Relaxed structures: ZrMo2SiC4

In ZrMo2SiC4, one Zr atom in 4 was replaced by In or Ta. All runs used one cell of 32 atoms, in which the atoms and the lattice relaxed.

ZrMo2SiC4 (P3m1), relaxed in r2SCAN+SOC:
{"group": "P3m1", "cell": {"a": 3.427, "c": 10.141}, "sites": [["C", "1a", 0, 0, 0.2282], ["C", "1b", "1/3", "2/3", 0.5404], ["C", "1b", "1/3", "2/3", 0.9967], ["C", "1c", "2/3", "1/3", 0.7827], ["Mo", "1b", "1/3", "2/3", 0.7732], ["Mo", "1c", "2/3", "1/3", 0.5738], ["Si", "1a", 0, 0, 0.045], ["Zr", "1b", "1/3", "2/3", 0.308]]}

ZrMo2SiC4 (P3m1), relaxed in HSE06:
{"group": "P3m1", "cell": {"a": 3.411, "c": 10.087}, "sites": [["C", "1a", 0, 0, 0.2284], ["C", "1b", "1/3", "2/3", 0.5409], ["C", "1b", "1/3", "2/3", 0.9957], ["C", "1c", "2/3", "1/3", 0.7836], ["Mo", "1b", "1/3", "2/3", 0.7728], ["Mo", "1c", "2/3", "1/3", 0.5752], ["Si", "1a", 0, 0, 0.0441], ["Zr", "1b", "1/3", "2/3", 0.3073]]}

ZrMo2SiC4 (P3m1), relaxed in HISS:
{"group": "P3m1", "cell": {"a": 3.4, "c": 10.071}, "sites": [["C", "1a", 0, 0, 0.2286], ["C", "1b", "1/3", "2/3", 0.5378], ["C", "1b", "1/3", "2/3", 0.9958], ["C", "1c", "2/3", "1/3", 0.7841], ["Mo", "1b", "1/3", "2/3", 0.7739], ["Mo", "1c", "2/3", "1/3", 0.578], ["Si", "1a", 0, 0, 0.045], ["Zr", "1b", "1/3", "2/3", 0.3047]]}

In substituting for Zr in ZrMo2SiC4 (P3m1), 1 in 4, relaxed in r2SCAN:
{"group": "P3m1", "cell": {"a": 6.847, "c": 10.218}, "sites": [["C", "1a", 0, 0, 0.0072], ["C", "1a", 0, 0, 0.4545], ["C", "1b", "1/3", "2/3", 0.7728], ["C", "1c", "2/3", "1/3", 0.2195], ["C", "3d", 0.0002, 0.5001, 0.0069], ["C", "3d", 0.1668, 0.3336, 0.216], ["C", "3d", 0.3389, 0.1694, 0.7736], ["C", "3d", 0.5, 0.0001, 0.458], ["In", "1a", 0, 0, 0.6881], ["Mo", "1a", 0, 0, 0.2233], ["Mo", "1c", "2/3", "1/3", 0.4276], ["Mo", "3d", 0.0007, 0.5003, 0.2268], ["Mo", "3d", 0.1664, 0.3327, 0.4244], ["Si", "1b", "1/3", "2/3", 0.9551], ["Si", "3d", 0.3323, 0.1661, 0.9554], ["Zr", "3d", 0, 0.5, 0.6922]]}

In substituting for Zr in ZrMo2SiC4 (P3m1), 1 in 4, relaxed in PBEsol:
{"group": "P3m1", "cell": {"a": 6.821, "c": 10.107}, "sites": [["C", "1a", 0, 0, 0.0076], ["C", "1a", 0, 0, 0.4525], ["C", "1b", "1/3", "2/3", 0.7723], ["C", "1c", "2/3", "1/3", 0.2188], ["C", "3d", 0.0001, 0.5001, 0.4562], ["C", "3d", 0.1668, 0.3336, 0.2153], ["C", "3d", 0.3382, 0.1691, 0.773], ["C", "3d", 0.5, 0, 0.0074], ["In", "1a", 0, 0, 0.685], ["Mo", "1a", 0, 0, 0.2252], ["Mo", "1c", "2/3", "1/3", 0.429], ["Mo", "3d", 0.0008, 0.5004, 0.2285], ["Mo", "3d", 0.1663, 0.3326, 0.4262], ["Si", "1b", "1/3", "2/3", 0.9569], ["Si", "3d", 0.3321, 0.166, 0.9571], ["Zr", "3d", 0.0002, 0.5001, 0.69]]}

In substituting for Zr in ZrMo2SiC4 (P3m1), 1 in 4, relaxed in r2SCAN+SOC:
{"group": "P3m1", "cell": {"a": 6.846, "c": 10.218}, "sites": [["C", "1a", 0, 0, 0.0072], ["C", "1a", 0, 0, 0.4546], ["C", "1b", "1/3", "2/3", 0.7729], ["C", "1c", "2/3", "1/3", 0.2195], ["C", "3d", 0.0001, 0.5001, 0.0069], ["C", "3d", 0.1668, 0.3335, 0.216], ["C", "3d", 0.3387, 0.1694, 0.7736], ["C", "3d", 0.5, 0.0001, 0.4582], ["In", "1a", 0, 0, 0.688], ["Mo", "1a", 0, 0, 0.2233], ["Mo", "1c", "2/3", "1/3", 0.4275], ["Mo", "3d", 0.0008, 0.5004, 0.2268], ["Mo", "3d", 0.1664, 0.3327, 0.4243], ["Si", "1b", "1/3", "2/3", 0.9551], ["Si", "3d", 0.3323, 0.1661, 0.9553], ["Zr", "3d", 0, 0.5, 0.6922]]}

In substituting for Zr in ZrMo2SiC4 (P3m1), 1 in 4, relaxed in HSE06:
{"group": "P3m1", "cell": {"a": 6.815, "c": 10.166}, "sites": [["C", "1a", 0, 0, 0.0083], ["C", "1a", 0, 0, 0.4527], ["C", "1b", "1/3", "2/3", 0.7724], ["C", "1c", "2/3", "1/3", 0.2192], ["C", "3d", 0.0002, 0.5001, 0.0082], ["C", "3d", 0.1667, 0.3335, 0.2152], ["C", "3d", 0.3394, 0.1697, 0.7736], ["C", "3d", 0.5003, 0.0007, 0.4562], ["In", "1a", 0, 0, 0.689], ["Mo", "1a", 0, 0, 0.2241], ["Mo", "1c", "2/3", "1/3", 0.4267], ["Mo", "3d", 0.0011, 0.5005, 0.2275], ["Mo", "3d", 0.1663, 0.3327, 0.4238], ["Si", "1b", "1/3", "2/3", 0.9558], ["Si", "3d", 0.3324, 0.1662, 0.9566], ["Zr", "3d", 0.5, 0, 0.6922]]}

Ta substituting for Zr in ZrMo2SiC4 (P3m1), 1 in 4, relaxed in r2SCAN:
{"group": "P3m1", "cell": {"a": 6.849, "c": 10.038}, "sites": [["C", "1a", 0, 0, 0.0063], ["C", "1a", 0, 0, 0.4709], ["C", "1b", "1/3", "2/3", 0.7684], ["C", "1c", "2/3", "1/3", 0.2157], ["C", "3d", 0.1668, 0.3336, 0.218], ["C", "3d", 0.3171, 0.1586, 0.767], ["C", "3d", 0.5002, 0.0005, 0.4622], ["C", "3d", 0.5003, 0.0005, 0.9994], ["Mo", "1a", 0, 0, 0.2287], ["Mo", "1c", "2/3", "1/3", 0.4262], ["Mo", "3d", 0.0002, 0.5001, 0.2269], ["Mo", "3d", 0.1663, 0.3327, 0.4288], ["Si", "1b", "1/3", "2/3", 0.953], ["Si", "3d", 0.3305, 0.1653, 0.9534], ["Ta", "1a", 0, 0, 0.6901], ["Zr", "3d", 0.0015, 0.5008, 0.6939]]}

Ta substituting for Zr in ZrMo2SiC4 (P3m1), 1 in 4, relaxed in PBEsol:
{"group": "P3m1", "cell": {"a": 6.825, "c": 9.929}, "sites": [["C", "1a", 0, 0, 0.0066], ["C", "1a", 0, 0, 0.4669], ["C", "1b", "1/3", "2/3", 0.7684], ["C", "1c", "2/3", "1/3", 0.2148], ["C", "3d", 0.1667, 0.3335, 0.2171], ["C", "3d", 0.3174, 0.1587, 0.7667], ["C", "3d", 0.5002, 0.0004, 0.4603], ["C", "3d", 0.5003, 0.0006, 0.9999], ["Mo", "1a", 0, 0, 0.2305], ["Mo", "1c", "2/3", "1/3", 0.4277], ["Mo", "3d", 0.0001, 0.5, 0.2281], ["Mo", "3d", 0.1665, 0.3331, 0.4302], ["Si", "1b", "1/3", "2/3", 0.9554], ["Si", "3d", 0.3307, 0.1654, 0.9554], ["Ta", "1a", 0, 0, 0.6878], ["Zr", "3d", 0.0014, 0.5007, 0.6923]]}

Ta substituting for Zr in ZrMo2SiC4 (P3m1), 1 in 4, relaxed in r2SCAN+SOC:
{"group": "P3m1", "cell": {"a": 6.848, "c": 10.04}, "sites": [["C", "1a", 0, 0, 0.0063], ["C", "1a", 0, 0, 0.4712], ["C", "1b", "1/3", "2/3", 0.7684], ["C", "1c", "2/3", "1/3", 0.2157], ["C", "3d", 0.1668, 0.3336, 0.2179], ["C", "3d", 0.3169, 0.1585, 0.7669], ["C", "3d", 0.5002, 0.0005, 0.9993], ["C", "3d", 0.5003, 0.0005, 0.4627], ["Mo", "1a", 0, 0, 0.2286], ["Mo", "1c", "2/3", "1/3", 0.426], ["Mo", "3d", 0.0002, 0.5001, 0.2268], ["Mo", "3d", 0.1663, 0.3327, 0.4285], ["Si", "1b", "1/3", "2/3", 0.9529], ["Si", "3d", 0.3305, 0.1652, 0.9533], ["Ta", "1a", 0, 0, 0.6901], ["Zr", "3d", 0.0015, 0.5008, 0.6941]]}

Ta substituting for Zr in ZrMo2SiC4 (P3m1), 1 in 4, relaxed in HSE06:
{"group": "P3m1", "cell": {"a": 6.816, "c": 9.995}, "sites": [["C", "1a", 0, 0, 0.0069], ["C", "1a", 0, 0, 0.4737], ["C", "1b", "1/3", "2/3", 0.7672], ["C", "1c", "2/3", "1/3", 0.2146], ["C", "3d", 0.1667, 0.3334, 0.2162], ["C", "3d", 0.3179, 0.1589, 0.7666], ["C", "3d", 0.5002, 0.0004, 0.0001], ["C", "3d", 0.5004, 0.0008, 0.4655], ["Mo", "1a", 0, 0, 0.2278], ["Mo", "1c", "2/3", "1/3", 0.4231], ["Mo", "3d", 0.0003, 0.5002, 0.2263], ["Mo", "3d", 0.1664, 0.3328, 0.4252], ["Si", "1b", "1/3", "2/3", 0.9527], ["Si", "3d", 0.3305, 0.1652, 0.9538], ["Ta", "1a", 0, 0, 0.6922], ["Zr", "3d", 0.0013, 0.5007, 0.6962]]}

Ta substituting for Zr in ZrMo2SiC4 (P3m1), 1 in 4, relaxed in HISS:
{"group": "P3m1", "cell": {"a": 6.795, "c": 9.969}, "sites": [["C", "1a", 0, 0, 0.0069], ["C", "1a", 0, 0, 0.4744], ["C", "1b", "1/3", "2/3", 0.7669], ["C", "1c", "2/3", "1/3", 0.2151], ["C", "3d", 0.1667, 0.3334, 0.2166], ["C", "3d", 0.3175, 0.1587, 0.7665], ["C", "3d", 0.5002, 0.0004, 0.9997], ["C", "3d", 0.5005, 0.001, 0.4662], ["Mo", "1a", 0, 0, 0.2273], ["Mo", "1c", "2/3", "1/3", 0.4224], ["Mo", "3d", 0.0004, 0.5002, 0.2258], ["Mo", "3d", 0.1665, 0.3329, 0.4244], ["Si", "1b", "1/3", "2/3", 0.9518], ["Si", "3d", 0.3302, 0.1651, 0.9531], ["Ta", "1a", 0, 0, 0.6931], ["Zr", "3d", 0.0014, 0.5007, 0.6976]]}
